Relaxed structures: AgSrN

In AgSrN, one N atom in 8 was replaced by C, O or S. All runs used one cell of 24 atoms, in which the atoms and the lattice relaxed.

C substituting for N in AgSrN (P42/mmc), 1 in 8, spin-polarized, relaxed in PBE (VASP):
{"group": "Immm", "cell": {"a": 8.128, "b": 8.265, "c": 14.536}, "sites": [["Ag", "4e", 0.2498, 0.5, 0.5], ["Ag", "4f", 0.2473, 0.5, 0], ["Ag", "8m", 0.2482, 0.5, 0.2482], ["C", "2d", 0, 0.5, 0], ["N", "2a", 0, 0, 0], ["N", "2b", 0, 0.5, 0.5], ["N", "2c", 0, 0, 0.5], ["N", "8k", 0.25, 0.25, 0.25], ["Sr", "8l", 0, 0.2423, 0.1272], ["Sr", "8l", 0, 0.2499, 0.3752]]}

O substituting for N in AgSrN (P42/mmc), 1 in 8, relaxed in PBE (VASP):
{"group": "Immm", "cell": {"a": 8.223, "b": 8.267, "c": 14.375}, "sites": [["Ag", "4g", 0, 0.2552, 0], ["Ag", "4h", 0, 0.2497, 0.5], ["Ag", "8l", 0, 0.2498, 0.2484], ["N", "2b", 0, 0.5, 0.5], ["N", "2c", 0, 0, 0.5], ["N", "2d", 0, 0.5, 0], ["N", "8k", 0.25, 0.25, 0.25], ["O", "2a", 0, 0, 0], ["Sr", "8m", 0.2473, 0, 0.3745], ["Sr", "8m", 0.2486, 0.5, 0.3744]]}

S substituting for N in AgSrN (P42/mmc), 1 in 8, relaxed in PBE (VASP):
{"group": "Imm2", "cell": {"a": 8.335, "b": 8.351, "c": 14.612}, "sites": [["Ag", "4d", 0, 0.2465, 0.0125], ["Ag", "4d", 0, 0.247, 0.5026], ["Ag", "4d", 0, 0.2495, 0.7513], ["Ag", "4d", 0, 0.2698, 0.2253], ["N", "2a", 0, 0, 0.7453], ["N", "2b", 0, 0.5, 0.265], ["N", "2b", 0, 0.5, 0.7508], ["N", "8e", 0.25, 0.2511, 0.4972], ["S", "2a", 0, 0, 0.2593], ["Sr", "4c", 0.2272, 0.5, 0.8839], ["Sr", "4c", 0.2311, 0.5, 0.6193], ["Sr", "4c", 0.2365, 0, 0.6233], ["Sr", "4c", 0.2484, 0, 0.8752]]}
